Relaxed structures: ZnIn7

In ZnIn7, one Zn atom in 4 was replaced by Mg or Ni. All runs used one cell of 32 atoms, in which the atoms and the lattice relaxed.

ZnIn7 (Fm-3m), relaxed in r2SCAN:
{"group": "Fm-3m", "cell": {"a": 9.255}, "sites": [["In", "4b", 0, 0, 0.5], ["In", "24d", 0, 0.25, 0.25], ["Zn", "4a", 0, 0, 0]]}

ZnIn7 (Fm-3m), relaxed in PBEsol:
{"group": "Fm-3m", "cell": {"a": 9.183}, "sites": [["In", "4b", 0, 0, 0.5], ["In", "24d", 0, 0.25, 0.25], ["Zn", "4a", 0, 0, 0]]}

ZnIn7 (Fm-3m), relaxed in r2SCAN+rVV10:
{"group": "Fm-3m", "cell": {"a": 9.182}, "sites": [["In", "4b", 0, 0, 0.5], ["In", "24d", 0, 0.25, 0.25], ["Zn", "4a", 0, 0, 0]]}

ZnIn7 (Fm-3m), relaxed in HISS:
{"group": "Fm-3m", "cell": {"a": 9.26}, "sites": [["In", "4b", 0, 0, 0.5], ["In", "24d", 0, 0.25, 0.25], ["Zn", "4a", 0, 0, 0]]}

ZnIn7 (Fm-3m), relaxed in HSE06:
{"group": "Fm-3m", "cell": {"a": 9.318}, "sites": [["In", "4b", 0, 0, 0.5], ["In", "24d", 0, 0.25, 0.25], ["Zn", "4a", 0, 0, 0]]}

Mg substituting for Zn in ZnIn7 (Fm-3m), 1 in 4, relaxed in r2SCAN:
{"group": "Pm-3m", "cell": {"a": 9.273}, "sites": [["In", "1b", 0.5, 0.5, 0.5], ["In", "3d", 0, 0, 0.5], ["In", "12i", 0, 0.2523, 0.2523], ["In", "12j", 0.2493, 0.2493, 0.5], ["Mg", "1a", 0, 0, 0], ["Zn", "3c", 0, 0.5, 0.5]]}

Mg substituting for Zn in ZnIn7 (Fm-3m), 1 in 4, relaxed in PBEsol:
{"group": "Pm-3m", "cell": {"a": 9.201}, "sites": [["In", "1b", 0.5, 0.5, 0.5], ["In", "3d", 0, 0, 0.5], ["In", "12i", 0, 0.2528, 0.2528], ["In", "12j", 0.2498, 0.2498, 0.5], ["Mg", "1a", 0, 0, 0], ["Zn", "3c", 0, 0.5, 0.5]]}

Mg substituting for Zn in ZnIn7 (Fm-3m), 1 in 4, relaxed in r2SCAN+rVV10:
{"group": "Pm-3m", "cell": {"a": 9.201}, "sites": [["In", "1b", 0.5, 0.5, 0.5], ["In", "3d", 0, 0, 0.5], ["In", "12i", 0, 0.2525, 0.2525], ["In", "12j", 0.2496, 0.2496, 0.5], ["Mg", "1a", 0, 0, 0], ["Zn", "3c", 0, 0.5, 0.5]]}

Mg substituting for Zn in ZnIn7 (Fm-3m), 1 in 4, relaxed in HISS:
{"group": "Pm-3m", "cell": {"a": 9.277}, "sites": [["In", "1b", 0.5, 0.5, 0.5], ["In", "3d", 0, 0, 0.5], ["In", "12i", 0, 0.2522, 0.2522], ["In", "12j", 0.2497, 0.2497, 0.5], ["Mg", "1a", 0, 0, 0], ["Zn", "3c", 0, 0.5, 0.5]]}

Mg substituting for Zn in ZnIn7 (Fm-3m), 1 in 4, relaxed in HSE06:
{"group": "Pm-3m", "cell": {"a": 9.332}, "sites": [["In", "1b", 0.5, 0.5, 0.5], ["In", "3d", 0, 0, 0.5], ["In", "12i", 0, 0.2517, 0.2517], ["In", "12j", 0.2495, 0.2495, 0.5], ["Mg", "1a", 0, 0, 0], ["Zn", "3c", 0, 0.5, 0.5]]}

Ni substituting for Zn in ZnIn7 (Fm-3m), 1 in 4, relaxed in r2SCAN:
{"group": "Pm-3m", "cell": {"a": 9.209}, "sites": [["In", "1b", 0.5, 0.5, 0.5], ["In", "3d", 0, 0, 0.5], ["In", "12i", 0, 0.2416, 0.2416], ["In", "12j", 0.2476, 0.2476, 0.5], ["Ni", "1a", 0, 0, 0], ["Zn", "3c", 0, 0.5, 0.5]]}

Ni substituting for Zn in ZnIn7 (Fm-3m), 1 in 4, relaxed in PBEsol:
{"group": "Pm-3m", "cell": {"a": 9.135}, "sites": [["In", "1b", 0.5, 0.5, 0.5], ["In", "3d", 0, 0, 0.5], ["In", "12i", 0, 0.2419, 0.2419], ["In", "12j", 0.2478, 0.2478, 0.5], ["Ni", "1a", 0, 0, 0], ["Zn", "3c", 0, 0.5, 0.5]]}

Ni substituting for Zn in ZnIn7 (Fm-3m), 1 in 4, relaxed in r2SCAN+rVV10:
{"group": "Pm-3m", "cell": {"a": 9.139}, "sites": [["In", "1b", 0.5, 0.5, 0.5], ["In", "3d", 0, 0, 0.5], ["In", "12i", 0, 0.2421, 0.2421], ["In", "12j", 0.2478, 0.2478, 0.5], ["Ni", "1a", 0, 0, 0], ["Zn", "3c", 0, 0.5, 0.5]]}

Ni substituting for Zn in ZnIn7 (Fm-3m), 1 in 4, relaxed in HISS:
{"group": "Pm-3m", "cell": {"a": 9.214}, "sites": [["In", "1b", 0.5, 0.5, 0.5], ["In", "3d", 0, 0, 0.5], ["In", "12i", 0, 0.2413, 0.2413], ["In", "12j", 0.2476, 0.2476, 0.5], ["Ni", "1a", 0, 0, 0], ["Zn", "3c", 0, 0.5, 0.5]]}

Ni substituting for Zn in ZnIn7 (Fm-3m), 1 in 4, relaxed in HSE06:
{"group": "Pm-3m", "cell": {"a": 9.267}, "sites": [["In", "1b", 0.5, 0.5, 0.5], ["In", "3d", 0, 0, 0.5], ["In", "12i", 0, 0.2413, 0.2413], ["In", "12j", 0.2475, 0.2475, 0.5], ["Ni", "1a", 0, 0, 0], ["Zn", "3c", 0, 0.5, 0.5]]}
